Tetragonal Cu2ZrPd from first principles

This crystal was modelled from CuZr (Pm-3m) by replacing 50% of the Zr by Pd in an ordered pattern.

Method
PBEsol: plane-wave DFT (GPAW), gave the structure

Computing times, on virtual CPUs of a shared server
Method | k-points | One run
PBEsol (GPAW) | 9×9×12 | 1.9 min on 2 CPUs
revTPSS (VASP) | 9×9×12 | not given
One run is the wall time to compute the 4-atom cell from scratch, at fixed geometry with those k-points, plus any analysis of its bands, orbitals and charges, which differs between methods.

A machine-learned potential finds that this structure, once disturbed, distorts and gains at least 6 meV per atom. The density of states is a broadened average over interpolated bands, and can be 20% or more from the value at the Fermi level itself. The Fermi velocity is from interpolated bands, which at times puts it 10 to 20% too low.

Properties
Property | PBEsol
Formation energy (eV/atom) | −0.137
Volume per atom (Å³) | 14.76
Density of states at E_F (states/eV per atom) | 0.80
Mean Fermi velocity (10⁵ m/s) | 3.6

It has no band gap in PBEsol, and the states at the Fermi level are mainly Zr d and Cu d. The machine-learned potential SevenNet-0 has no result, as it relaxes the parent to another structure.

Structure
The crystal is tetragonal (P4/mmm). Its primitive cell in POSCAR format:
Cu2ZrPd
1.0
0 0 -4.218
4.218 0 0
0 -3.3188 0
Cu Pd Zr
2 1 1
Direct
0 0 0
0.5 0.5 0
0 0.5 0.5
0.5 0 0.5